Computed properties of Rb4KF5 (I4/m)

The starting structure is a calculated one, made by putting other elements into a structure from the Materials Project or the Crystallography Open Database and relaxing it with the learned potential PET-OMat.

We optimised the atoms and lattice with plane-wave HSE06 in our DFT code, keeping the symmetry. For comparison we relaxed it with r2SCAN (our DFT code) and the machine-learned potential SevenNet-0.

Computing times, on virtual CPUs of a shared AMD EPYC server
Method | k-points | One run
HSE06 (our DFT code) | 5×5×5 | 28 s on 4 CPUs
HSE06 (VASP) | 3×3×3 | not given
r2SCAN (our DFT code) | 5×5×5 | 30 s on 1 CPU
SCAN+rVV10 (VASP) | 5×5×5 | not given
r2SCAN+rVV10 (VASP) | 5×5×5 | not given
HISS (our DFT code) | 3×3×3 | 45 s on 1 CPU
SevenNet-0 | n/a | under 1 s on 1 CPU
One run is the wall time to compute the 10-atom cell from scratch, at fixed geometry with those k-points, plus any analysis of its bands, orbitals and charges, which differs between methods. Semilocal runs correct the energies, forces and stresses of HSE06 (VASP) and HISS (our DFT code) for a coarse k-mesh, and a single run's time leaves them out.

The crystal is tetragonal (I4/m). Its primitive cell in fractional coordinates:
a, b, c = 6.893, 6.893, 6.893 Å; α, β, γ = 99.62°, 99.62°, 131.74°
F 0.5 0.5 0
F 0.0958 0.709 0.8048
F 0.9042 0.291 0.1952
F 0.291 0.0958 0.3867
F 0.709 0.9042 0.6133
K 0 0 0
Rb 0.2014 0.4009 0.6023
Rb 0.7986 0.5991 0.3977
Rb 0.5991 0.2014 0.8005
Rb 0.4009 0.7986 0.1995

K has 6 F at 2.73 to 2.82 Å; Rb has 6 F at 2.80 to 2.90 Å.

At 0 K, PBEsol in our DFT code finds no imaginary vibration at the zone centre.

Property | HSE06 | r2SCAN | SevenNet-0
Band gap (eV) | 7.59 | 6.43 | n/a
Formation energy (eV/atom) | −2.736 | −2.880 | −2.660
Volume per atom (Å³) | 22.30 | 21.67 | 22.87
Bulk modulus (GPa) | n/a | n/a | 26
Harmonic-mean electron mass (m_e) | n/a | 0.489 | n/a
Shear modulus (GPa) | n/a | n/a | 13

In HSE06 the gap is nearly direct; the conduction edge is mainly Rb s and F s.